Tetragonal Co4ZnAl5 from first principles

The starting structure is a calculated one from the Alexandria database (agm006043547).

r2SCAN: meta-GGA DFT (VASP), gave the structure
PBEsol: plane-wave DFT (VASP), relaxed for itself
MACE-MPA-0: machine-learned potential, relaxed for itself

Computing times, on virtual CPUs of a shared AMD EPYC server
Method | k-points | One run
r2SCAN (VASP) | 12×12×2 | 3.6 min on 2 CPUs
PBEsol (VASP) | 12×12×2 | 3.8 min on 1 CPU
MACE-MPA-0 | n/a | under 1 s on 1 CPU
One run is the wall time to compute the 10-atom cell from scratch, at fixed geometry with those k-points, plus any analysis of its bands, orbitals and charges, which differs between methods.

The properties listed below are for a state with no moment on Co. The density of states is a broadened average over interpolated bands, and can be 20% or more from the value at the Fermi level itself.

data_Co4ZnAl5
_symmetry_space_group_name_H-M 'P4/mmm'
_symmetry_Int_Tables_number 123
_cell_length_a 2.835
_cell_length_b 2.835
_cell_length_c 14.807
_cell_angle_alpha 90
_cell_angle_beta 90
_cell_angle_gamma 90
loop_
_atom_site_label
_atom_site_fract_x
_atom_site_fract_y
_atom_site_fract_z
Al1 0.5 0.5 0.5
Al2 0.5 0.5 0.1212
Al3 0.5 0.5 0.3095
Co1 0 0 0.2116
Co2 0 0 0.4047
Zn1 0 0 0

At 0 K, PBEsol finds no imaginary vibration at the zone centre.

Formation energy (eV/atom): r2SCAN gives −0.429, PBEsol gives −0.485, MACE-MPA-0 gives −0.466
Volume per atom (Å³): r2SCAN gives 11.90, PBEsol gives 11.93, MACE-MPA-0 gives 12.33
Bulk modulus (GPa): PBEsol gives 153, MACE-MPA-0 gives 130
Density of states at E_F (states/eV per atom): r2SCAN gives 0.46, PBEsol gives 0.53
Shear modulus (GPa): PBEsol gives 69, MACE-MPA-0 gives 49
Debye temperature from elasticity (K): PBEsol gives 493, MACE-MPA-0 gives 416
Highest phonon at Γ (cm⁻¹): PBEsol gives 408, MACE-MPA-0 gives 361

It has no band gap in r2SCAN, and the states at the Fermi level are mainly Co d. The hybrid HSE06 in the program VASP has no result, as it failed a test of convergence.